Relaxed structures: Ba2IrAu

Biaxial strain was applied to Ba2IrAu in the (0001) plane. Positive strain is tensile. The atoms and the rest of the lattice relaxed, so that the only stress is the imposed one.

Ba2IrAu (R3m), relaxed in PBEsol (GPAW):
{"group": "R3m", "cell": {"a": 4.566, "c": 24.672}, "sites": [["Au", "3a", 0, 0, 0.7476], ["Ba", "3a", 0, 0, 0.1626], ["Ba", "3a", 0, 0, 0.9991], ["Ir", "3a", 0, 0, 0.4141]]}

Ba2IrAu (R3m), relaxed in LDA (SIESTA):
{"group": "R3m", "cell": {"a": 4.5, "c": 23.578}, "sites": [["Au", "3a", 0, 0, 0.2526], ["Ba", "3a", 0, 0, 0.0043], ["Ba", "3a", 0, 0, 0.834], ["Ir", "3a", 0, 0, 0.5857]]}

Ba2IrAu (R3m), -2.4% biaxial strain in the (0001) plane, relaxed in r2SCAN (VASP):
{"group": "R3m", "cell": {"a": 4.486, "c": 25.726}, "sites": [["Au", "3a", 0, 0, 0.7476], ["Ba", "3a", 0, 0, 0.1628], ["Ba", "3a", 0, 0, 0.9989], ["Ir", "3a", 0, 0, 0.4141]]}

Ba2IrAu (R3m), -2.4% biaxial strain in the (0001) plane, relaxed in PBEsol (GPAW):
{"group": "R3m", "cell": {"a": 4.456, "c": 25.05}, "sites": [["Au", "3a", 0, 0, 0.2524], ["Ba", "3a", 0, 0, 0.0025], ["Ba", "3a", 0, 0, 0.8358], ["Ir", "3a", 0, 0, 0.5859]]}

Ba2IrAu (R3m), -2.4% biaxial strain in the (0001) plane, relaxed in LDA (SIESTA):
{"group": "R3m", "cell": {"a": 4.393, "c": 24.12}, "sites": [["Au", "3a", 0, 0, 0.7473], ["Ba", "3a", 0, 0, 0.1669], ["Ba", "3a", 0, 0, 0.9947], ["Ir", "3a", 0, 0, 0.4144]]}

Ba2IrAu (R3m), -1.2% biaxial strain in the (0001) plane, relaxed in r2SCAN (VASP):
{"group": "R3m", "cell": {"a": 4.541, "c": 25.587}, "sites": [["Au", "3a", 0, 0, 0.7476], ["Ba", "3a", 0, 0, 0.1618], ["Ba", "3a", 0, 0, 0.9999], ["Ir", "3a", 0, 0, 0.4141]]}

Ba2IrAu (R3m), -1.2% biaxial strain in the (0001) plane, relaxed in PBEsol (GPAW):
{"group": "R3m", "cell": {"a": 4.511, "c": 24.861}, "sites": [["Au", "3a", 0, 0, 0.2524], ["Ba", "3a", 0, 0, 0.0017], ["Ba", "3a", 0, 0, 0.8366], ["Ir", "3a", 0, 0, 0.5859]]}

Ba2IrAu (R3m), -1.2% biaxial strain in the (0001) plane, relaxed in LDA (SIESTA):
{"group": "R3m", "cell": {"a": 4.447, "c": 23.841}, "sites": [["Au", "3a", 0, 0, 0.2526], ["Ba", "3a", 0, 0, 0.0047], ["Ba", "3a", 0, 0, 0.8336], ["Ir", "3a", 0, 0, 0.5856]]}

Ba2IrAu (R3m), +1.2% biaxial strain in the (0001) plane, relaxed in r2SCAN (VASP):
{"group": "R3m", "cell": {"a": 4.652, "c": 25.295}, "sites": [["Au", "3a", 0, 0, 0.7476], ["Ba", "3a", 0, 0, 0.0016], ["Ba", "3a", 0, 0, 0.1601], ["Ir", "3a", 0, 0, 0.4141]]}

Ba2IrAu (R3m), +1.2% biaxial strain in the (0001) plane, relaxed in PBEsol (GPAW):
{"group": "R3m", "cell": {"a": 4.62, "c": 24.512}, "sites": [["Au", "3a", 0, 0, 0.7476], ["Ba", "3a", 0, 0, 0.1619], ["Ba", "3a", 0, 0, 0.9999], ["Ir", "3a", 0, 0, 0.4141]]}

Ba2IrAu (R3m), +1.2% biaxial strain in the (0001) plane, relaxed in LDA (SIESTA):
{"group": "R3m", "cell": {"a": 4.555, "c": 23.279}, "sites": [["Au", "3a", 0, 0, 0.7474], ["Ba", "3a", 0, 0, 0.1656], ["Ba", "3a", 0, 0, 0.9961], ["Ir", "3a", 0, 0, 0.4142]]}

Ba2IrAu (R3m), +2.4% biaxial strain in the (0001) plane, relaxed in r2SCAN (VASP):
{"group": "R3m", "cell": {"a": 4.707, "c": 25.147}, "sites": [["Au", "3a", 0, 0, 0.7476], ["Ba", "3a", 0, 0, 0.0024], ["Ba", "3a", 0, 0, 0.1593], ["Ir", "3a", 0, 0, 0.4141]]}

Ba2IrAu (R3m), +2.4% biaxial strain in the (0001) plane, relaxed in PBEsol (GPAW):
{"group": "R3m", "cell": {"a": 4.675, "c": 24.302}, "sites": [["Au", "3a", 0, 0, 0.7476], ["Ba", "3a", 0, 0, 0.0005], ["Ba", "3a", 0, 0, 0.1612], ["Ir", "3a", 0, 0, 0.4141]]}

Ba2IrAu (R3m), +2.4% biaxial strain in the (0001) plane, relaxed in LDA (SIESTA):
{"group": "R3m", "cell": {"a": 4.609, "c": 22.916}, "sites": [["Au", "3a", 0, 0, 0.7475], ["Ba", "3a", 0, 0, 0.1656], ["Ba", "3a", 0, 0, 0.9962], ["Ir", "3a", 0, 0, 0.4141]]}

Ba2IrAu (R3m), +2.4% biaxial strain in the (0001) plane, other dimensions held, relaxed in r2SCAN (VASP):
{"group": "R3m", "cell": {"a": 4.707, "c": 25.449}, "sites": [["Au", "3a", 0, 0, 0.7476], ["Ba", "3a", 0, 0, 0.0032], ["Ba", "3a", 0, 0, 0.1585], ["Ir", "3a", 0, 0, 0.4141]]}

Ba2IrAu (R3m), +2.4% biaxial strain in the (0001) plane, other dimensions held, relaxed in PBEsol (GPAW):
{"group": "R3m", "cell": {"a": 4.675, "c": 24.671}, "sites": [["Au", "3a", 0, 0, 0.7476], ["Ba", "3a", 0, 0, 0.0014], ["Ba", "3a", 0, 0, 0.1603], ["Ir", "3a", 0, 0, 0.4141]]}

Ba2IrAu (R3m), +2.4% biaxial strain in the (0001) plane, other dimensions held, relaxed in LDA (SIESTA):
{"group": "R3m", "cell": {"a": 4.609, "c": 23.571}, "sites": [["Au", "3a", 0, 0, 0.7474], ["Ba", "3a", 0, 0, 0.1638], ["Ba", "3a", 0, 0, 0.9979], ["Ir", "3a", 0, 0, 0.4142]]}
